Relaxed structures: TiO2

The amount of V in strained TiO2 was varied, by putting it in place of one Ti atom in cells of 30 and 12 atoms. In each cell the atoms and the lattice normal to the strained plane relaxed.

TiO2 (I41/amd), under +0.75% of biaxial strain in the (001) plane, relaxed in PBEsol (GPAW):
{"group": "I4_1/amd", "origin": 2, "cell": {"a": 3.801, "c": 9.479}, "sites": [["O", "8e", 0, 0.25, 0.1662], ["Ti", "4b", 0, 0.25, 0.375]]}

V substituting for Ti in TiO2 (I41/amd), under +0.75% of biaxial strain in the (001) plane, 10% V, spin-polarized, relaxed in PBEsol (GPAW):
30
Lattice="-1.9004 5.7013 -4.7099 5.7013 1.9004 -4.7099 -5.7013 -1.9004 -4.7099" pbc="T T T"
O -1.901 5.699 -12.237
Ti -1.896 3.785 -11.787
O -5.707 3.801 -9.787
O -1.908 3.806 -9.822
Ti -3.817 3.804 -9.418
Ti -0.006 3.783 -9.43
O -0.003 1.892 -9.062
O -3.802 1.898 -9.039
O -0.008 5.693 -9.027
O -3.827 -0.006 -7.441
O -3.776 3.803 -7.441
O -0.014 3.791 -7.446
O 3.814 3.807 -7.446
Ti -3.802 1.898 -7.069
Ti -0.006 1.912 -7.077
Ti 0.019 5.702 -7.063
O -5.706 1.924 -6.698
O -1.898 1.873 -6.698
O 1.907 1.887 -6.694
O 1.892 5.711 -6.694
O -1.901 5.699 -6.608
O -3.802 1.898 -5.1
O 0.006 1.891 -5.113
O 3.805 1.897 -5.077
Ti -1.896 1.914 -4.72
Ti 1.915 1.894 -4.708
V -1.901 5.699 -4.719
O -1.899 3.805 -4.352
O -1.894 0.005 -4.317
Ti -1.921 -0.005 -2.353

V substituting for Ti in TiO2 (I41/amd), under +0.75% of biaxial strain in the (001) plane, 25% V, spin-polarized, relaxed in PBEsol (GPAW):
12
Lattice="3.8008 3.8008 -0.0282 -3.8008 3.8008 -0.0291 1.901 -1.9371 4.705" pbc="T T T"
Ti -0.025 3.704 0.003
O -0.009 5.755 0.312
O -0.021 1.864 0.36
O -0.013 3.814 1.929
O -0.013 0.003 1.982
Ti 0.006 1.918 2.345
Ti 3.768 1.968 2.379
O 1.884 1.903 2.712
O -1.91 1.902 2.763
O -0.01 1.879 4.322
O 3.783 1.881 4.318
V 1.893 5.559 4.618
